Relaxed structures: Sr3SeTe2

In Sr3SeTe2, a fraction x of the Se atoms was replaced by S. Every composition used one cell of 12 atoms with 2 of these sites, and the atoms and the lattice relaxed.

Sr3SeTe2 (C2/m), relaxed in r2SCAN (our DFT code):
{"group": "C2/m", "cell": {"a": 8.027, "b": 4.636, "c": 11.388, "beta": 90.0}, "sites": [["Se", "2c", 0, 0, 0.5], ["Sr", "2a", 0, 0, 0], ["Sr", "4i", 0.1667, 0.5, 0.6535], ["Te", "4i", 0.1667, 0.5, 0.1731]]}

Sr3SeTe2 (C2/m), relaxed in PBEsol (our DFT code):
{"group": "C2/m", "cell": {"a": 7.912, "b": 4.571, "c": 11.231, "beta": 90.01}, "sites": [["Se", "2c", 0, 0, 0.5], ["Sr", "2a", 0, 0, 0], ["Sr", "4i", 0.1667, 0.5, 0.6533], ["Te", "4i", 0.1667, 0.5, 0.1732]]}

Sr3SeTe2 (C2/m), relaxed in r2SCAN+SOC (our DFT code):
{"group": "C2/m", "cell": {"a": 8.027, "b": 4.636, "c": 11.387, "beta": 90.0}, "sites": [["Se", "2c", 0, 0, 0.5], ["Sr", "2a", 0, 0, 0], ["Sr", "4i", 0.1667, 0.5, 0.6535], ["Te", "4i", 0.1667, 0.5, 0.1732]]}

Sr3SeTe2 (C2/m), relaxed in vdW-DF-cx (SIESTA):
{"group": "C2/m", "cell": {"a": 7.936, "b": 4.584, "c": 11.272, "beta": 90.01}, "sites": [["Se", "2c", 0, 0, 0.5], ["Sr", "2a", 0, 0, 0], ["Sr", "4i", 0.1667, 0.5, 0.6536], ["Te", "4i", 0.1667, 0.5, 0.1729]]}

Sr6SeSTe4 (C2/m), relaxed in r2SCAN (our DFT code):
{"group": "C2/m", "cell": {"a": 24.025, "b": 4.606, "c": 7.977, "beta": 109.38}, "sites": [["S", "2d", 0, 0.5, 0.5], ["Se", "2a", 0, 0, 0], ["Sr", "4i", 0.0744, 0, 0.7363], ["Sr", "4i", 0.0756, 0.5, 0.2473], ["Sr", "4i", 0.2493, 0, 0.247], ["Te", "4i", 0.1617, 0.5, 0.9944], ["Te", "4i", 0.1634, 0, 0.4974]]}

Sr6SeSTe4 (C2/m), relaxed in PBEsol (our DFT code):
{"group": "C2/m", "cell": {"a": 23.699, "b": 4.54, "c": 7.861, "beta": 109.37}, "sites": [["S", "2a", 0, 0, 0], ["Se", "2d", 0, 0.5, 0.5], ["Sr", "4i", 0.0742, 0.5, 0.2358], ["Sr", "4i", 0.0754, 0, 0.7475], ["Sr", "4i", 0.2493, 0.5, 0.7467], ["Te", "4i", 0.1616, 0, 0.4943], ["Te", "4i", 0.1635, 0.5, 0.9976]]}

Sr6SeSTe4 (C2/m), relaxed in r2SCAN+SOC (our DFT code):
{"group": "C2/m", "cell": {"a": 24.025, "b": 4.605, "c": 7.976, "beta": 109.38}, "sites": [["S", "2d", 0, 0.5, 0.5], ["Se", "2a", 0, 0, 0], ["Sr", "4i", 0.0744, 0, 0.7363], ["Sr", "4i", 0.0756, 0.5, 0.2473], ["Sr", "4i", 0.2493, 0, 0.247], ["Te", "4i", 0.1617, 0.5, 0.9944], ["Te", "4i", 0.1634, 0, 0.4974]]}

Sr6SeSTe4 (C2/m), relaxed in vdW-DF-cx (SIESTA):
{"group": "C2/m", "cell": {"a": 23.786, "b": 4.552, "c": 7.887, "beta": 109.33}, "sites": [["S", "2a", 0, 0, 0], ["Se", "2d", 0, 0.5, 0.5], ["Sr", "4i", 0.0744, 0.5, 0.236], ["Sr", "4i", 0.0757, 0, 0.7476], ["Sr", "4i", 0.2493, 0.5, 0.7466], ["Te", "4i", 0.1616, 0, 0.4942], ["Te", "4i", 0.1638, 0.5, 0.9977]]}

Sr3STe2 (C2/m), relaxed in r2SCAN (our DFT code):
{"group": "C2/m", "cell": {"a": 7.921, "b": 4.575, "c": 11.28, "beta": 90.01}, "sites": [["S", "2c", 0, 0, 0.5], ["Sr", "2a", 0, 0, 0], ["Sr", "4i", 0.1667, 0.5, 0.6465], ["Te", "4i", 0.1667, 0.5, 0.1766]]}

Sr3STe2 (C2/m), relaxed in PBEsol (our DFT code):
{"group": "C2/m", "cell": {"a": 7.804, "b": 4.509, "c": 11.133, "beta": 90.01}, "sites": [["S", "2c", 0, 0, 0.5], ["Sr", "2a", 0, 0, 0], ["Sr", "4i", 0.1667, 0.5, 0.646], ["Te", "4i", 0.1666, 0.5, 0.1767]]}
